Relaxed structures: Sr4Pd8Bi3Sb

Biaxial strain was applied to Sr4Pd8Bi3Sb in the (010) plane. Positive strain is tensile. Indices refer to the conventional cell of the ordered crystal (Fmm2). The atoms and the rest of the lattice relaxed, so that the only stress is the imposed one.

Sr4Pd8Bi3Sb (Fmm2), relaxed in HSE06:
{"group": "Fmm2", "cell": {"a": 9.564, "b": 14.45, "c": 11.392}, "sites": [["Bi", "4a", 0, 0, 0.0957], ["Bi", "8b", 0.25, 0.25, 0.4153], ["Pd", "8c", 0, 0.1478, 0.9439], ["Pd", "8c", 0, 0.1514, 0.4313], ["Pd", "16e", 0.2416, 0.0978, 0.5645], ["Sb", "4a", 0, 0, 0.5669], ["Sr", "8c", 0, 0.2458, 0.674], ["Sr", "8d", 0.2446, 0, 0.8251]]}

Sr4Pd8Bi3Sb (Fmm2), relaxed in HSEsol:
{"group": "Fmm2", "cell": {"a": 9.449, "b": 14.267, "c": 11.255}, "sites": [["Bi", "4a", 0, 0, 0.9019], ["Bi", "8b", 0.25, 0.25, 0.0867], ["Pd", "8c", 0, 0.1478, 0.0556], ["Pd", "8c", 0, 0.1514, 0.5687], ["Pd", "16e", 0.2421, 0.098, 0.4356], ["Sb", "4a", 0, 0, 0.4318], ["Sr", "8c", 0, 0.2457, 0.3261], ["Sr", "8d", 0.244, 0, 0.1748]]}

Sr4Pd8Bi3Sb (Fmm2), -3% biaxial strain in the (010) plane, relaxed in r2SCAN:
{"group": "Fmm2", "cell": {"a": 9.239, "b": 14.789, "c": 11.077}, "sites": [["Bi", "4a", 0, 0, 0.8948], ["Bi", "8b", 0.25, 0.25, 0.0952], ["Pd", "8c", 0, 0.1474, 0.5677], ["Pd", "8c", 0, 0.148, 0.0558], ["Pd", "16e", 0.2446, 0.0987, 0.436], ["Sb", "4a", 0, 0, 0.4207], ["Sr", "8c", 0, 0.2455, 0.3281], ["Sr", "8d", 0.24, 0, 0.1735]]}

Sr4Pd8Bi3Sb (Fmm2), -3% biaxial strain in the (010) plane, relaxed in PBEsol:
{"group": "Fmm2", "cell": {"a": 9.137, "b": 14.533, "c": 11.015}, "sites": [["Bi", "4a", 0, 0, 0.6129], ["Bi", "8b", 0.25, 0.25, 0.401], ["Pd", "8c", 0, 0.1458, 0.9282], ["Pd", "8c", 0, 0.1471, 0.4443], ["Pd", "16e", 0.2446, 0.0998, 0.066], ["Sb", "4a", 0, 0, 0.0794], ["Sr", "8c", 0, 0.2445, 0.1701], ["Sr", "8d", 0.2366, 0, 0.3283]]}

Sr4Pd8Bi3Sb (Fmm2), -3% biaxial strain in the (010) plane, relaxed in HSE06:
{"group": "Fmm2", "cell": {"a": 9.277, "b": 14.837, "c": 11.051}, "sites": [["Bi", "4a", 0, 0, 0.4032], ["Bi", "8b", 0.25, 0.25, 0.0858], ["Pd", "8c", 0, 0.1482, 0.5582], ["Pd", "8c", 0, 0.1488, 0.0706], ["Pd", "16e", 0.2434, 0.098, 0.9337], ["Sb", "4a", 0, 0, 0.9303], ["Sr", "8c", 0, 0.2454, 0.827], ["Sr", "8d", 0.2416, 0, 0.6742]]}

Sr4Pd8Bi3Sb (Fmm2), -1.5% biaxial strain in the (010) plane, relaxed in r2SCAN:
{"group": "Fmm2", "cell": {"a": 9.382, "b": 14.567, "c": 11.249}, "sites": [["Bi", "4a", 0, 0, 0.8967], ["Bi", "8b", 0.25, 0.25, 0.0943], ["Pd", "8c", 0, 0.1482, 0.055], ["Pd", "8c", 0, 0.1487, 0.5656], ["Pd", "16e", 0.2442, 0.0986, 0.4373], ["Sb", "4a", 0, 0, 0.4216], ["Sr", "8c", 0, 0.246, 0.3267], ["Sr", "8d", 0.2413, 0, 0.1747]]}

Sr4Pd8Bi3Sb (Fmm2), -1.5% biaxial strain in the (010) plane, relaxed in PBEsol:
{"group": "Fmm2", "cell": {"a": 9.279, "b": 14.306, "c": 11.185}, "sites": [["Bi", "4a", 0, 0, 0.6104], ["Bi", "8b", 0.25, 0.25, 0.4013], ["Pd", "8c", 0, 0.1472, 0.445], ["Pd", "8c", 0, 0.1472, 0.9311], ["Pd", "16e", 0.2443, 0.0998, 0.0645], ["Sb", "4a", 0, 0, 0.0797], ["Sr", "8c", 0, 0.2452, 0.1717], ["Sr", "8d", 0.2386, 0, 0.3269]]}

Sr4Pd8Bi3Sb (Fmm2), -1.5% biaxial strain in the (010) plane, relaxed in HSE06:
{"group": "Fmm2", "cell": {"a": 9.42, "b": 14.627, "c": 11.222}, "sites": [["Bi", "4a", 0, 0, 0.4037], ["Bi", "8b", 0.25, 0.25, 0.0854], ["Pd", "8c", 0, 0.1482, 0.5571], ["Pd", "8c", 0, 0.1502, 0.0695], ["Pd", "16e", 0.2426, 0.0978, 0.9348], ["Sb", "4a", 0, 0, 0.9313], ["Sr", "8c", 0, 0.2456, 0.8263], ["Sr", "8d", 0.243, 0, 0.6747]]}

Sr4Pd8Bi3Sb (Fmm2), +1.5% biaxial strain in the (010) plane, relaxed in r2SCAN:
{"group": "Fmm2", "cell": {"a": 9.668, "b": 14.133, "c": 11.591}, "sites": [["Bi", "4a", 0, 0, 0.8965], ["Bi", "8b", 0.25, 0.25, 0.0952], ["Pd", "8c", 0, 0.1474, 0.0532], ["Pd", "8c", 0, 0.1506, 0.5627], ["Pd", "16e", 0.2432, 0.0989, 0.4394], ["Sb", "4a", 0, 0, 0.4215], ["Sr", "8c", 0, 0.2465, 0.3253], ["Sr", "8d", 0.2432, 0, 0.1758]]}

Sr4Pd8Bi3Sb (Fmm2), +1.5% biaxial strain in the (010) plane, relaxed in PBEsol:
{"group": "Fmm2", "cell": {"a": 9.561, "b": 13.891, "c": 11.526}, "sites": [["Bi", "4a", 0, 0, 0.1084], ["Bi", "8b", 0.25, 0.25, 0.4019], ["Pd", "8c", 0, 0.1461, 0.9462], ["Pd", "8c", 0, 0.1494, 0.4347], ["Pd", "16e", 0.2434, 0.1001, 0.5622], ["Sb", "4a", 0, 0, 0.5793], ["Sr", "8c", 0, 0.246, 0.6737], ["Sr", "8d", 0.2412, 0, 0.8251]]}

Sr4Pd8Bi3Sb (Fmm2), +1.5% biaxial strain in the (010) plane, relaxed in HSE06:
{"group": "Fmm2", "cell": {"a": 9.707, "b": 14.287, "c": 11.564}, "sites": [["Bi", "4a", 0, 0, 0.5953], ["Bi", "8b", 0.25, 0.25, 0.4161], ["Pd", "8c", 0, 0.1473, 0.4446], ["Pd", "8c", 0, 0.1524, 0.9318], ["Pd", "16e", 0.2406, 0.0978, 0.0641], ["Sb", "4a", 0, 0, 0.0651], ["Sr", "8c", 0, 0.2458, 0.1741], ["Sr", "8d", 0.246, 0, 0.3251]]}

Sr4Pd8Bi3Sb (Fmm2), +3% biaxial strain in the (010) plane, relaxed in r2SCAN:
{"group": "Fmm2", "cell": {"a": 9.811, "b": 13.946, "c": 11.763}, "sites": [["Bi", "4a", 0, 0, 0.6041], ["Bi", "8b", 0.25, 0.25, 0.4055], ["Pd", "8c", 0, 0.1459, 0.4472], ["Pd", "8c", 0, 0.1519, 0.9376], ["Pd", "16e", 0.2421, 0.0992, 0.0603], ["Sb", "4a", 0, 0, 0.076], ["Sr", "8c", 0, 0.2465, 0.1749], ["Sr", "8d", 0.2444, 0, 0.3241]]}

Sr4Pd8Bi3Sb (Fmm2), +3% biaxial strain in the (010) plane, relaxed in PBEsol:
{"group": "Fmm2", "cell": {"a": 9.703, "b": 13.73, "c": 11.696}, "sites": [["Bi", "4a", 0, 0, 0.1078], ["Bi", "8b", 0.25, 0.25, 0.4038], ["Pd", "8c", 0, 0.1445, 0.9465], ["Pd", "8c", 0, 0.1511, 0.4351], ["Pd", "16e", 0.2423, 0.1003, 0.562], ["Sb", "4a", 0, 0, 0.5758], ["Sr", "8c", 0, 0.246, 0.6741], ["Sr", "8d", 0.2428, 0, 0.8248]]}

Sr4Pd8Bi3Sb (Fmm2), +3% biaxial strain in the (010) plane, relaxed in HSE06:
{"group": "Fmm2", "cell": {"a": 9.85, "b": 14.136, "c": 11.735}, "sites": [["Bi", "4a", 0, 0, 0.4054], ["Bi", "8b", 0.25, 0.25, 0.083], ["Pd", "8c", 0, 0.1468, 0.5553], ["Pd", "8c", 0, 0.1529, 0.0678], ["Pd", "16e", 0.2398, 0.098, 0.9362], ["Sb", "4a", 0, 0, 0.9362], ["Sr", "8c", 0, 0.2459, 0.8262], ["Sr", "8d", 0.2473, 0, 0.6745]]}

Sr4Pd8Bi3Sb (Fmm2), +3% biaxial strain in the (010) plane, relaxed in HSEsol:
{"group": "Fmm2", "cell": {"a": 9.732, "b": 13.954, "c": 11.593}, "sites": [["Bi", "4a", 0, 0, 0.5976], ["Bi", "8b", 0.25, 0.25, 0.4149], ["Pd", "8c", 0, 0.1464, 0.4458], ["Pd", "8c", 0, 0.1534, 0.9323], ["Pd", "16e", 0.2401, 0.0982, 0.0633], ["Sb", "4a", 0, 0, 0.0644], ["Sr", "8c", 0, 0.2457, 0.1741], ["Sr", "8d", 0.2469, 0, 0.3253]]}

Sr4Pd8Bi3Sb (Fmm2), +3% biaxial strain in the (010) plane, other dimensions held, relaxed in r2SCAN:
{"group": "Fmm2", "cell": {"a": 9.811, "b": 14.354, "c": 11.763}, "sites": [["Bi", "4a", 0, 0, 0.5961], ["Bi", "8b", 0.25, 0.25, 0.414], ["Pd", "8c", 0, 0.1482, 0.449], ["Pd", "8c", 0, 0.1534, 0.9373], ["Pd", "16e", 0.2409, 0.097, 0.0595], ["Sb", "4a", 0, 0, 0.0669], ["Sr", "8c", 0, 0.246, 0.1754], ["Sr", "8d", 0.2461, 0, 0.3237]]}

Sr4Pd8Bi3Sb (Fmm2), +3% biaxial strain in the (010) plane, other dimensions held, relaxed in PBEsol:
{"group": "Fmm2", "cell": {"a": 9.703, "b": 14.079, "c": 11.696}, "sites": [["Bi", "4a", 0, 0, 0.1013], ["Bi", "8b", 0.25, 0.25, 0.4107], ["Pd", "8c", 0, 0.1467, 0.9481], ["Pd", "8c", 0, 0.1525, 0.435], ["Pd", "16e", 0.2414, 0.0983, 0.5612], ["Sb", "4a", 0, 0, 0.5683], ["Sr", "8c", 0, 0.2457, 0.6744], ["Sr", "8d", 0.2442, 0, 0.8247]]}

Sr4Pd8Bi3Sb (Fmm2), +3% biaxial strain in the (010) plane, other dimensions held, relaxed in HSE06:
{"group": "Fmm2", "cell": {"a": 9.85, "b": 14.449, "c": 11.735}, "sites": [["Bi", "4a", 0, 0, 0.4107], ["Bi", "8b", 0.25, 0.25, 0.0788], ["Pd", "8c", 0, 0.1489, 0.5533], ["Pd", "8c", 0, 0.1536, 0.0658], ["Pd", "16e", 0.2398, 0.0965, 0.9382], ["Sb", "4a", 0, 0, 0.9391], ["Sr", "8c", 0, 0.2457, 0.8251], ["Sr", "8d", 0.248, 0, 0.6756]]}
